Relaxed structures: BaTlAs

Films of BaTlAs with (11-20) faces were cut to different thicknesses. Each has the bulk's composition, and bare surfaces. Indices refer to the conventional cell of the ordered crystal (P3m1). The in-plane lattice was held at the bulk's, and all atoms relaxed.

BaTlAs (P3m1), relaxed in r2SCAN+D4:
{"group": "P3m1", "cell": {"a": 4.623, "c": 5.411}, "sites": [["As", "1b", "1/3", "2/3", 0.3292], ["Ba", "1a", 0, 0, 0.9949], ["Tl", "1c", "2/3", "1/3", 0.5636]]}

The (11-20) surface of BaTlAs (P3m1), 4.6 Å film, relaxed in r2SCAN:
6
Lattice="5.4497 0 0 0 8.0303 0 0 0 15.2902" pbc="T T F"
Tl 2.929 7.361 5.531
Ba 0.204 3.346 6.763
As 2.929 1.338 7.645
As 2.929 5.354 7.645
Ba 0.204 7.361 8.527
Tl 2.929 3.346 9.759

The (11-20) surface of BaTlAs (P3m1), 4.6 Å film, relaxed in PBEsol:
6
Lattice="5.3292 0 0 0 7.9348 0 0 0 15.2902" pbc="T T F"
Tl 2.864 7.274 5.521
Ba 0.199 3.306 6.758
As 2.864 1.322 7.645
As 2.864 5.29 7.645
Ba 0.199 7.274 8.532
Tl 2.864 3.306 9.769

The (11-20) surface of BaTlAs (P3m1), 4.6 Å film, relaxed in r2SCAN+D4:
6
Lattice="5.4239 0 0 0 7.9986 0 0 0 15.2902" pbc="T T F"
Tl 2.915 7.332 5.525
Ba 0.203 3.333 6.746
As 2.915 1.333 7.645
As 2.915 5.332 7.645
Ba 0.203 7.332 8.544
Tl 2.915 3.333 9.765

The (11-20) surface of BaTlAs (P3m1), 6.9 Å film, relaxed in r2SCAN:
9
Lattice="5.4497 0 0 0 8.0303 0 0 0 17.5804" pbc="T T F"
Ba 0.129 3.64 6.392
As 3.211 1.423 6.538
Tl 2.538 6.722 6.507
Ba 5.329 0.246 8.79
Tl 2.452 2.924 8.79
As 4.1 5.381 8.79
As 3.211 1.423 11.042
Tl 2.538 6.722 11.074
Ba 0.129 3.64 11.189

The (11-20) surface of BaTlAs (P3m1), 6.9 Å film, relaxed in PBEsol:
9
Lattice="5.3292 0 0 0 7.9348 0 0 0 17.5804" pbc="T T F"
Ba 0.147 3.538 6.372
As 3.023 1.42 6.57
Tl 2.463 6.572 6.661
Ba 5.219 0.334 8.79
Tl 2.445 3.01 8.79
As 4.182 5.336 8.79
Tl 2.463 6.572 10.92
As 3.023 1.42 11.01
Ba 0.147 3.538 11.208

The (11-20) surface of BaTlAs (P3m1), 6.9 Å film, relaxed in r2SCAN+D4:
9
Lattice="5.4239 0 0 0 7.9986 0 0 0 17.5804" pbc="T T F"
Ba 0.133 3.615 6.375
As 3.169 1.419 6.543
Tl 2.527 6.679 6.521
Ba 5.312 0.263 8.79
Tl 2.441 2.943 8.79
As 4.111 5.363 8.79
As 3.169 1.419 11.037
Tl 2.527 6.679 11.059
Ba 0.133 3.615 11.205

The (11-20) surface of BaTlAs (P3m1), 9.2 Å film, relaxed in r2SCAN:
12
Lattice="5.4497 0 0 0 8.0303 0 0 0 19.8706" pbc="T T F"
Tl 2.484 6.747 6.346
Ba 0.22 3.559 6.529
As 3.07 1.452 6.698
Ba 5.398 0.167 8.637
As 3.942 5.36 8.612
Tl 2.459 2.79 9.156
Tl 2.459 6.805 10.715
Ba 5.398 4.182 11.233
As 3.942 1.345 11.259
As 3.07 5.467 13.172
Ba 0.22 7.574 13.341
Tl 2.484 2.732 13.525

The (11-20) surface of BaTlAs (P3m1), 9.2 Å film, relaxed in PBEsol:
12
Lattice="5.3292 0 0 0 7.9348 0 0 0 19.8706" pbc="T T F"
Tl 2.406 6.639 6.408
Ba 0.223 3.516 6.565
As 2.987 1.436 6.727
Ba 5.291 0.181 8.642
As 3.864 5.299 8.635
Tl 2.413 2.767 9.165
Tl 2.413 6.735 10.706
As 3.864 1.331 11.236
Ba 5.291 4.148 11.229
As 2.987 5.403 13.144
Ba 0.223 7.483 13.306
Tl 2.406 2.672 13.463

The (11-20) surface of BaTlAs (P3m1), 9.2 Å film, relaxed in r2SCAN+D4:
12
Lattice="5.4239 0 0 0 7.9986 0 0 0 19.8706" pbc="T T F"
Tl 2.472 6.71 6.348
Ba 0.218 3.547 6.522
As 3.049 1.444 6.701
Ba 5.38 0.171 8.635
As 3.926 5.339 8.617
Tl 2.445 2.786 9.156
Tl 2.445 6.785 10.715
Ba 5.38 4.171 11.236
As 3.926 1.339 11.253
As 3.049 5.443 13.17
Ba 0.218 7.546 13.349
Tl 2.472 2.71 13.522

The (11-20) surface of BaTlAs (P3m1), 11.5 Å film, relaxed in r2SCAN:
15
Lattice="5.4497 0 0 0 8.0303 0 0 0 22.1608" pbc="T T F"
Tl 2.474 6.783 6.224
Ba 0.189 3.608 6.533
As 3.193 1.433 6.605
Ba 5.431 0.032 8.601
As 3.681 5.381 8.626
Tl 2.424 2.676 9.028
As 3.949 1.333 11.08
Ba 0.002 4.207 11.08
Tl 2.471 6.828 11.08
Tl 2.424 2.676 13.133
As 3.681 5.381 13.535
Ba 5.431 0.032 13.56
As 3.193 1.433 15.556
Ba 0.189 3.608 15.628
Tl 2.474 6.783 15.936

The (11-20) surface of BaTlAs (P3m1), 11.5 Å film, relaxed in PBEsol:
15
Lattice="5.3292 0 0 0 7.9348 0 0 0 22.1608" pbc="T T F"
Tl 2.395 6.686 6.273
Ba 0.212 3.567 6.62
As 3.1 1.424 6.662
Ba 5.327 0.017 8.608
As 3.539 5.32 8.671
Tl 2.383 2.618 9.094
As 3.95 1.319 11.08
Ba 0.02 4.204 11.08
Tl 2.415 6.789 11.08
Tl 2.383 2.618 13.067
As 3.539 5.32 13.49
Ba 5.327 0.017 13.553
As 3.1 1.424 15.499
Ba 0.212 3.567 15.541
Tl 2.395 6.686 15.888

The (11-20) surface of BaTlAs (P3m1), 11.5 Å film, relaxed in r2SCAN+D4:
15
Lattice="5.4239 0 0 0 7.9986 0 0 0 22.1608" pbc="T T F"
Tl 2.46 6.753 6.222
Ba 0.2 3.595 6.543
As 3.171 1.429 6.615
Ba 5.416 0.025 8.599
As 3.641 5.361 8.636
Tl 2.411 2.658 9.047
As 3.954 1.327 11.08
Ba 0.006 4.205 11.08
Tl 2.454 6.817 11.08
Tl 2.411 2.658 13.114
As 3.641 5.361 13.525
Ba 5.416 0.025 13.561
As 3.171 1.429 15.545
Ba 0.2 3.595 15.618
Tl 2.46 6.753 15.939
